Relaxed structures: PdO

In PdO, every Pd atom was replaced by Mn, Co, Ni or Cu. Each began in the structure of PdO, and the atoms and the lattice relaxed within its symmetry.

PdO (P42/mmc), relaxed in revPBE (GPAW):
{"group": "P4_2/mmc", "cell": {"a": 3.126, "c": 5.46}, "sites": [["O", "2e", 0, 0, 0.25], ["Pd", "2c", 0, 0.5, 0]]}

MnO (P42/mmc), spin-polarized, not the ground state, unstable to distortion according to a learned potential, relaxed in revPBE (GPAW):
{"group": "P4_2/mmc", "cell": {"a": 3.058, "c": 5.199}, "sites": [["Mn", "2c", 0, 0.5, 0], ["O", "2e", 0, 0, 0.25]]}

CoO (P42/mmc), spin-polarized, unstable to distortion according to a learned potential, relaxed in PBEsol (our DFT code):
{"group": "P4_2/mmc", "cell": {"a": 2.673, "c": 5.143}, "sites": [["Co", "2c", 0, 0.5, 0], ["O", "2e", 0, 0, 0.25]]}

CoO (P42/mmc), spin-polarized, unstable to distortion according to a learned potential, relaxed in revPBE (GPAW):
{"group": "P4_2/mmc", "cell": {"a": 2.78, "c": 5.17}, "sites": [["Co", "2c", 0, 0.5, 0], ["O", "2e", 0, 0, 0.25]]}

NiO (P42/mmc), relaxed in revPBE (GPAW):
{"group": "P4_2/mmc", "cell": {"a": 2.853, "c": 5.046}, "sites": [["Ni", "2c", 0, 0.5, 0], ["O", "2e", 0, 0, 0.25]]}

CuO (P42/mmc), relaxed in revPBE (GPAW):
{"group": "P4_2/mmc", "cell": {"a": 2.987, "c": 5.211}, "sites": [["Cu", "2c", 0, 0.5, 0], ["O", "2e", 0, 0, 0.25]]}

CoO (P42/mmc), held on the lattice of PdO, spin-polarized, relaxed in PBEsol (our DFT code):
{"group": "P4_2/mmc", "cell": {"a": 3.036, "c": 5.336}, "sites": [["Co", "2c", 0, 0.5, 0], ["O", "2e", 0, 0, 0.25]]}

CoO (P42/mmc), held on the lattice of PdO, spin-polarized, relaxed in revPBE (GPAW) (doubtful):
{"group": "P4_2/mmc", "cell": {"a": 3.127, "c": 5.46}, "sites": [["Co", "2c", 0, 0.5, 0], ["O", "2e", 0, 0, 0.25]]}
